Relaxed structures: LaCu2GeSi

One point defect at a time was put into LaCu2GeSi: Si vacancy; Cu-on-Si antisite; Cu-on-La antisite. The perfect cell has 25 atoms. Its lattice was held, and the atoms relaxed.

A neutral Si vacancy in LaCu2GeSi (I4mm), 25-atom cell, relaxed in r2SCAN:
{"group": "I4", "cell": {"a": 9.345, "c": 10.043}, "sites": [["Cu", "4b", 0, 0.5, 0.4577], ["Cu", "8c", 0.0971, 0.1922, 0.9564], ["Cu", "8c", 0.1099, 0.2212, 0.4457], ["Ge", "2a", 0, 0, 0.812], ["Ge", "8c", 0.101, 0.6992, 0.3276], ["La", "2a", 0, 0, 0.2077], ["La", "8c", 0.0979, 0.7024, 0.6973], ["Si", "8c", 0.0962, 0.7022, 0.0791]]}

A neutral Si vacancy in LaCu2GeSi (I4mm), 25-atom cell, relaxed in PBEsol:
{"group": "I4", "cell": {"a": 9.248, "c": 9.972}, "sites": [["Cu", "4b", 0, 0.5, 0.4565], ["Cu", "8c", 0.0934, 0.1963, 0.9544], ["Cu", "8c", 0.0968, 0.1955, 0.4538], ["Ge", "2a", 0, 0, 0.8114], ["Ge", "8c", 0.101, 0.7005, 0.3255], ["La", "2a", 0, 0, 0.2001], ["La", "8c", 0.0992, 0.6992, 0.7013], ["Si", "8c", 0.1055, 0.6995, 0.0739]]}

A neutral Cu-on-Si antisite in LaCu2GeSi (I4mm), 25-atom cell, relaxed in r2SCAN:
{"group": "I4", "cell": {"a": 9.345, "c": 10.043}, "sites": [["Cu", "2a", 0, 0, 0.5725], ["Cu", "4b", 0, 0.5, 0.4561], ["Cu", "8c", 0.0971, 0.1942, 0.9559], ["Cu", "8c", 0.103, 0.2083, 0.4511], ["Ge", "2a", 0, 0, 0.8149], ["Ge", "8c", 0.1013, 0.6995, 0.3251], ["La", "2a", 0, 0, 0.2083], ["La", "8c", 0.0993, 0.7, 0.6988], ["Si", "8c", 0.0994, 0.7008, 0.0754]]}

A neutral Cu-on-Si antisite in LaCu2GeSi (I4mm), 25-atom cell, relaxed in PBEsol:
{"group": "I4", "cell": {"a": 9.248, "c": 9.972}, "sites": [["Cu", "2a", 0, 0, 0.5748], ["Cu", "4b", 0, 0.5, 0.4557], ["Cu", "8c", 0.0972, 0.1947, 0.9557], ["Cu", "8c", 0.1022, 0.2067, 0.4512], ["Ge", "2a", 0, 0, 0.8152], ["Ge", "8c", 0.1017, 0.6992, 0.3248], ["La", "2a", 0, 0, 0.2074], ["La", "8c", 0.0994, 0.6998, 0.6989], ["Si", "8c", 0.0997, 0.7006, 0.0754]]}

A neutral Cu-on-La antisite in LaCu2GeSi (I4mm), 25-atom cell, relaxed in r2SCAN:
{"group": "I4", "cell": {"a": 9.345, "c": 10.043}, "sites": [["Cu", "2a", 0, 0, 0.0859], ["Cu", "4b", 0, 0.5, 0.4604], ["Cu", "8c", 0.1024, 0.2041, 0.9568], ["Cu", "8c", 0.1024, 0.2022, 0.4623], ["Ge", "2a", 0, 0, 0.8221], ["Ge", "8c", 0.0959, 0.7054, 0.3275], ["La", "8c", 0.1019, 0.6988, 0.7057], ["Si", "2a", 0, 0, 0.5753], ["Si", "8c", 0.0971, 0.704, 0.0799]]}

A neutral Cu-on-La antisite in LaCu2GeSi (I4mm), 25-atom cell, relaxed in PBEsol:
{"group": "I4", "cell": {"a": 9.248, "c": 9.972}, "sites": [["Cu", "2a", 0, 0, 0.089], ["Cu", "4b", 0, 0.5, 0.4601], ["Cu", "8c", 0.103, 0.2044, 0.9557], ["Cu", "8c", 0.1031, 0.2027, 0.4629], ["Ge", "2a", 0, 0, 0.8227], ["Ge", "8c", 0.0951, 0.7061, 0.3276], ["La", "8c", 0.1013, 0.699, 0.7055], ["Si", "2a", 0, 0, 0.5755], ["Si", "8c", 0.0964, 0.7045, 0.0797]]}
